Relaxed structures: Cu3AsS4

In Cu3AsS4, one Cu atom in 12 was replaced by Co or Pb. All runs used one cell of 32 atoms, in which the atoms and the lattice relaxed.

Co substituting for Cu in Cu3AsS4 (P-43m), 1 in 12, spin-polarized, relaxed in PBEsol:
{"group": "I-42m", "cell": {"a": 10.496, "c": 10.368}, "sites": [["As", "8i", 0.2492, 0.2492, 0.0003], ["Co", "2b", 0, 0, 0.5], ["Cu", "2a", 0, 0, 0], ["Cu", "4c", 0, 0.5, 0], ["Cu", "16j", 0.0009, 0.2484, 0.2523], ["S", "8i", 0.114, 0.114, 0.6265], ["S", "8i", 0.1213, 0.1213, 0.1271], ["S", "16j", 0.1211, 0.376, 0.8707]]}

Co substituting for Cu in Cu3AsS4 (P-43m), 1 in 12, spin-polarized, relaxed in r2SCAN (doubtful):
{"group": "I-42m", "cell": {"a": 10.543, "c": 10.535}, "sites": [["As", "8i", 0.2492, 0.2492, 0.9974], ["Co", "2b", 0, 0, 0.5], ["Cu", "2a", 0, 0, 0], ["Cu", "4c", 0, 0.5, 0], ["Cu", "16j", 0.0024, 0.2495, 0.2511], ["S", "8i", 0.1197, 0.1197, 0.629], ["S", "8i", 0.1247, 0.1247, 0.1239], ["S", "16j", 0.122, 0.3753, 0.8724]]}

Pb substituting for Cu in Cu3AsS4 (P-43m), 1 in 12, relaxed in PBEsol:
{"group": "I-42m", "cell": {"a": 10.739, "c": 10.406}, "sites": [["As", "8i", 0.2395, 0.2395, 0.9993], ["Cu", "2a", 0, 0, 0], ["Cu", "4c", 0, 0.5, 0], ["Cu", "16j", 0.0037, 0.2565, 0.2473], ["Pb", "2b", 0, 0, 0.5], ["S", "8i", 0.1169, 0.1169, 0.1334], ["S", "8i", 0.1508, 0.1508, 0.6488], ["S", "16j", 0.1182, 0.3811, 0.3735]]}

Pb substituting for Cu in Cu3AsS4 (P-43m), 1 in 12, relaxed in r2SCAN:
{"group": "I-42m", "cell": {"a": 10.822, "c": 10.474}, "sites": [["As", "8i", 0.2393, 0.2393, 0], ["Cu", "2a", 0, 0, 0], ["Cu", "4c", 0, 0.5, 0], ["Cu", "16j", 0.0032, 0.2572, 0.2471], ["Pb", "2b", 0, 0, 0.5], ["S", "8i", 0.118, 0.118, 0.1322], ["S", "8i", 0.1516, 0.1516, 0.6455], ["S", "16j", 0.1201, 0.379, 0.3756]]}
